Tetragonal HfFeIr2Co2Al2 from first principles

This crystal was built from HfMnIr2Co2Al2 (P-4m2) by replacing Mn by Fe.

PBEsol: plane-wave DFT (VASP), gave the structure
MACE-MPA-0: machine-learned potential, relaxed for itself
r2SCAN: meta-GGA DFT (VASP), at the PBEsol geometry

Computing times, on virtual CPUs of a shared AMD EPYC server
Method | k-points | One run
PBEsol (VASP) | 9×9×6 | not given
r2SCAN (VASP) | 9×9×6 | not given
RPA@PBEsol (VASP) | n/a | not given
MACE-MPA-0 | n/a | under 1 s on 1 CPU
PBEsol+DMFT (w2dynamics) | 10×10×8 | 13 min on 8 CPUs
One run is the wall time to compute the 8-atom cell from scratch, at fixed geometry with those k-points, plus any analysis of its bands, orbitals and charges, which differs between methods. The RPA's time for a cell covers about twenty starts of its program, on the primitive cell and several k-meshes, which count as one run. DMFT's k-points and times are for primitive cells, which can have fewer atoms, and one run covers its bands and all the iterations of its loop.

The density of states is a broadened average over interpolated bands, and can be 20% or more from the value at the Fermi level itself. Bulk HfFeIr2Co2Al2 was computed with parallel spins. At its relaxed geometry under PBEsol, one antiparallel start ends within 15 meV per magnetic atom, so the true order is left open.

The crystal is tetragonal (P-4m2). Its primitive cell in extended XYZ format, in Å:
8
Lattice="4.2265 0 0 0 4.2265 0 0 0 6.0218" pbc="T T T"
Al 2.113 2.113 0
Al 0 0 3.011
Fe 2.113 2.113 3.011
Co 0 2.113 1.634
Co 2.113 0 4.388
Hf 0 0 0
Ir 0 2.113 4.457
Ir 2.113 0 1.565

Property | PBEsol | MACE-MPA-0 | r2SCAN
Formation energy (eV/atom) | −0.585 | −0.591 | n/a
Spin moment per atom (μB) | 0.70 | n/a | 0.75
Volume per atom (Å³) | 13.45 | 13.87 | n/a
Bulk modulus (GPa) | n/a | 209 | n/a
Density of states at E_F (states/eV per atom) | 0.72 | n/a | 0.19

It has no band gap in PBEsol, and the states at the Fermi level are mainly Co d and Fe d. Dynamical mean-field theory (PBEsol+DMFT in w2dynamics; U = 7.3 eV and J = 0.88 eV on Co d; U = 6.6 eV and J = 0.82 eV on Fe d) describes the paramagnet at 600 K. Such results depend on U and J. The paramagnet is a bad metal, in which d electrons of Fe scatter too strongly to form quasiparticles, so it has no mass enhancement. It has unscreened d moments of up to 2.6 μB.

At 0 K, MACE-MPA-0 finds no imaginary vibration in a supercell of 64 atoms. The RPA's numerical error is about 5 meV per atom in a crystal with a clear gap and 15 in one without (40 in a magnetic metal), or at times three times that, so it doesn't resolve smaller differences. Its formation energies count from magnetic elements whose own energies can be 0.1 to 0.2 eV per atom off. In RPA@PBEsol (VASP), at the PBEsol geometry and so with some strain energy, this crystal's formation energy from the elements is −0.586 eV/atom.